Relaxed structures: PtS

In strained PtS, one S atom in 16 was replaced by N, P or As. All runs used one cell of 32 atoms, in which the atoms and the lattice normal to the strained plane relaxed.

N substituting for S in PtS (P42/mmc), under -1% of biaxial strain in the (001) plane, 1 in 16, relaxed in PBEsol (VASP):
{"group": "I-42m", "cell": {"a": 9.728, "c": 12.093}, "sites": [["N", "2b", 0, 0, 0.5], ["Pt", "8i", 0.1161, 0.1161, 0.6139], ["Pt", "8i", 0.1275, 0.1275, 0.1252], ["Pt", "16j", 0.1222, 0.3714, 0.873], ["S", "2a", 0, 0, 0], ["S", "4c", 0, 0.5, 0], ["S", "4d", 0, 0.5, 0.25], ["S", "4e", 0, 0, 0.2516], ["S", "8i", 0.242, 0.242, 0.7443], ["S", "8i", 0.248, 0.248, 0.4975]]}

P substituting for S in PtS (P42/mmc), under -1% of biaxial strain in the (001) plane, 1 in 16, relaxed in PBEsol (VASP):
{"group": "I-42m", "cell": {"a": 9.728, "c": 12.293}, "sites": [["P", "2b", 0, 0, 0.5], ["Pt", "8i", 0.1241, 0.1241, 0.6239], ["Pt", "8i", 0.1249, 0.1249, 0.1251], ["Pt", "16j", 0.1221, 0.3722, 0.3756], ["S", "2a", 0, 0, 0], ["S", "4c", 0, 0.5, 0], ["S", "4d", 0, 0.5, 0.25], ["S", "4e", 0, 0, 0.2504], ["S", "8i", 0.2477, 0.2477, 0.2517], ["S", "8i", 0.2489, 0.2489, 0.5005]]}

As substituting for S in PtS (P42/mmc), under -1% of biaxial strain in the (001) plane, 1 in 16, relaxed in PBEsol (VASP):
{"group": "I-42m", "cell": {"a": 9.728, "c": 12.351}, "sites": [["As", "2b", 0, 0, 0.5], ["Pt", "8i", 0.1241, 0.1241, 0.1249], ["Pt", "8i", 0.1276, 0.1276, 0.629], ["Pt", "16j", 0.1206, 0.3709, 0.3764], ["S", "2a", 0, 0, 0], ["S", "4c", 0, 0.5, 0], ["S", "4d", 0, 0.5, 0.25], ["S", "4e", 0, 0, 0.2496], ["S", "8i", 0.2447, 0.2447, 0.2537], ["S", "8i", 0.249, 0.249, 0.5017]]}
